Relaxed structures: GaGeTe

In a sheet of GaGeTe, every Ga atom was replaced by B or Tl. Each began in the structure of GaGeTe, and the atoms and the in-plane lattice relaxed within its symmetry.

A sheet of GaGeTe, relaxed in LDA (GPAW):
6
Lattice="-4.0085 0 0 2.0042 -3.4714 0 0 0 21.2478" pbc="T T F"
Te 0 0 6.556
Ga -2.004 -1.157 7.812
Ge -2.004 -1.157 10.225
Ge 0 -2.314 11.023
Ga 0 -2.314 13.436
Te 0 0 14.692

A sheet of GaGeTe, relaxed in MS2 (GPAW):
6
Lattice="-4.049 0 0 2.0245 -3.5066 0 0 0 21.2478" pbc="T T F"
Te 0 0 6.52
Ga -2.025 -1.169 7.781
Ge -2.025 -1.169 10.222
Ge 0 -2.338 11.026
Ga 0 -2.338 13.467
Te 0 0 14.727

A sheet of BGeTe, relaxed in PBE (VASP):
6
Lattice="-3.7396 0 0 1.8698 -3.2386 0 0 0 20.47" pbc="T T F"
Te 0 0 6.691
B -1.87 -1.08 7.679
Ge -1.87 -1.08 9.739
Ge 0 -2.159 10.731
B 0 -2.159 12.791
Te 0 0 13.779

A sheet of BGeTe, relaxed in MS2 (GPAW):
6
Lattice="-3.6956 0 0 1.8478 -3.2005 0 0 0 20.47" pbc="T T F"
Te 0 0 6.722
B -1.848 -1.067 7.691
Ge -1.848 -1.067 9.747
Ge 0 -2.134 10.723
B 0 -2.134 12.779
Te 0 0 13.748

A sheet of TlGeTe, relaxed in PBE (VASP):
6
Lattice="-4.3276 0 0 2.1638 -3.7479 0 0 0 21.9563" pbc="T T F"
Te 0 0 6.399
Tl -2.164 -1.249 7.896
Ge -2.164 -1.249 10.612
Ge 0 -2.499 11.344
Tl 0 -2.499 14.06
Te 0 0 15.558

A sheet of TlGeTe, relaxed in LDA (GPAW):
6
Lattice="-4.1709 0 0 2.0855 -3.6121 0 0 0 21.9563" pbc="T T F"
Te 0 0 6.511
Tl -2.085 -1.204 7.997
Ge -2.085 -1.204 10.614
Ge 0 -2.408 11.342
Tl 0 -2.408 13.959
Te 0 0 15.445

A sheet of TlGeTe, relaxed in MS2 (GPAW):
6
Lattice="-4.2102 0 0 2.1051 -3.6461 0 0 0 21.9563" pbc="T T F"
Te 0 0 6.478
Tl -2.105 -1.215 7.969
Ge -2.105 -1.215 10.609
Ge 0 -2.431 11.347
Tl 0 -2.431 13.988
Te 0 0 15.478
